Relaxed structures: Bi2Sb2S3Se3

Sheets with different numbers of (001) layers were taken from layered Bi2Sb2S3Se3, stacked as in the bulk. Indices refer to the conventional cell of the ordered crystal (Pmc21). Each sheet stands free in vacuum, and its atoms and in-plane lattice relaxed.

Bi2Sb2S3Se3 (Pmc21), relaxed in rVV10:
{"group": "Pmc2_1", "cell": {"a": 4.072, "b": 11.475, "c": 11.752}, "sites": [["Bi", "2a", 0, 0.2861, 0.3406], ["Bi", "2b", 0.5, 0.4253, 0.985], ["S", "2a", 0, 0.0481, 0.7099], ["S", "2b", 0.5, 0.1955, 0.1252], ["S", "2b", 0.5, 0.4426, 0.289], ["Sb", "2a", 0, 0.0863, 0.0266], ["Sb", "2b", 0.5, 0.1946, 0.651], ["Se", "2a", 0, 0.3019, 0.8706], ["Se", "2a", 0, 0.3723, 0.5613], ["Se", "2b", 0.5, 0.105, 0.4408]]}

Bi2Sb2S3Se3 (Pmc21), relaxed in r2SCAN+D3(BJ)+SOC:
{"group": "Pmc2_1", "cell": {"a": 3.984, "b": 11.412, "c": 11.688}, "sites": [["Bi", "2a", 0, 0.2842, 0.3434], ["Bi", "2b", 0.5, 0.4247, 0.979], ["S", "2a", 0, 0.0493, 0.7067], ["S", "2b", 0.5, 0.1928, 0.1252], ["S", "2b", 0.5, 0.4403, 0.2915], ["Sb", "2a", 0, 0.0833, 0.0315], ["Sb", "2b", 0.5, 0.197, 0.6484], ["Se", "2a", 0, 0.303, 0.87], ["Se", "2a", 0, 0.3677, 0.5601], ["Se", "2b", 0.5, 0.1061, 0.4443]]}

A sheet of Bi2Sb2S3Se3 (Pmc21), 1 layer, relaxed in r2SCAN+D3(BJ):
10
Lattice="3.9756 0 0 0 10.0832 0 0 0 17.9457" pbc="T T F"
S 1.988 4.186 6.026
Bi 0 2.738 7.1
Se 0 7.776 7.197
Bi 1.988 6.01 8.201
Se 1.988 0.833 8.64
Se 0 4.082 9.432
Sb 0 8.905 9.712
S 1.988 7.425 10.603
Sb 1.988 2.069 10.954
S 0 0.742 11.925

A sheet of Bi2Sb2S3Se3 (Pmc21), 1 layer, relaxed in rVV10:
10
Lattice="4.0517 0 0 0 10.2802 0 0 0 17.9457" pbc="T T F"
S 2.026 4.289 6.015
Bi 0 2.82 7.105
Se 0 7.882 7.145
Bi 2.026 6.142 8.209
Se 2.026 0.824 8.569
Se 0 4.162 9.503
Sb 0 9.09 9.737
S 2.026 7.603 10.657
Sb 2.026 2.097 10.928
S 0 0.731 11.923

A sheet of Bi2Sb2S3Se3 (Pmc21), 1 layer, relaxed in r2SCAN+D3(BJ)+SOC (doubtful: this method may have relaxed the cell to another structure than the given one):
10
Lattice="3.9698 0 0 0 10.7255 0 0 0 17.9457" pbc="T T F"
S 1.985 4.626 6.256
Se 0 7.834 7.131
Bi 0 3.049 7.168
Bi 1.985 6.411 8.374
Se 1.985 0.967 8.472
Se 0 4.115 9.61
Sb 0 9.63 9.673
S 1.985 8.296 10.675
Sb 1.985 2.116 10.774
S 0 0.572 11.658

A sheet of Bi2Sb2S3Se3 (Pmc21), 2 layers, relaxed in r2SCAN+D3(BJ):
20
Lattice="3.9686 0 0 0 11.3053 0 0 0 23.8183" pbc="T T F"
S 1.984 4.921 6.485
Bi 0 3.268 7.213
Se 0 7.945 7.257
Se 1.984 1.134 8.362
Bi 1.984 6.666 8.605
Sb 0 10.354 9.371
Se 0 4.171 9.716
S 1.984 9.037 10.448
Sb 1.984 2.219 10.752
S 0 0.506 11.43
S 1.984 6.291 12.358
Bi 0 8.086 13.028
Se 0 3.328 13.314
Se 1.984 10.065 14.193
Bi 1.984 4.825 14.541
Sb 0 1.116 15.327
Se 0 7.017 15.527
S 1.984 2.272 16.456
Sb 1.984 9.134 16.591
S 0 10.698 17.334

A sheet of Bi2Sb2S3Se3 (Pmc21), 2 layers, relaxed in rVV10:
20
Lattice="4.0456 0 0 0 11.3505 0 0 0 23.8183" pbc="T T F"
S 2.023 4.944 6.359
Bi 0 3.297 7.15
Se 0 8.015 7.169
Se 2.023 1.1 8.277
Bi 2.023 6.691 8.551
Sb 0 10.365 9.312
Se 0 4.247 9.704
S 2.023 9.031 10.439
Sb 2.023 2.206 10.745
S 0 0.49 11.451
S 2.023 6.303 12.335
Bi 0 8.113 13.025
Se 0 3.297 13.308
Se 2.023 10.166 14.208
Bi 2.023 4.828 14.591
Sb 0 1.147 15.408
Se 0 7.006 15.588
S 2.023 2.345 16.553
Sb 2.023 9.187 16.659
S 0 10.728 17.478

A sheet of Bi2Sb2S3Se3 (Pmc21), 2 layers, relaxed in r2SCAN+D3(BJ)+SOC:
20
Lattice="3.9666 0 0 0 11.3714 0 0 0 23.8183" pbc="T T F"
S 1.983 4.961 6.481
Bi 0 3.303 7.207
Se 0 7.987 7.232
Se 1.983 1.133 8.366
Bi 1.983 6.732 8.597
Sb 0 10.434 9.387
Se 0 4.176 9.72
S 1.983 9.104 10.451
Sb 1.983 2.232 10.74
S 0 0.512 11.433
S 1.983 6.328 12.353
Bi 0 8.131 13.039
Se 0 3.347 13.302
Se 1.983 10.132 14.199
Bi 1.983 4.838 14.521
Sb 0 1.092 15.359
Se 0 7.083 15.535
S 1.983 2.261 16.47
Sb 1.983 9.174 16.583
S 0 10.756 17.334
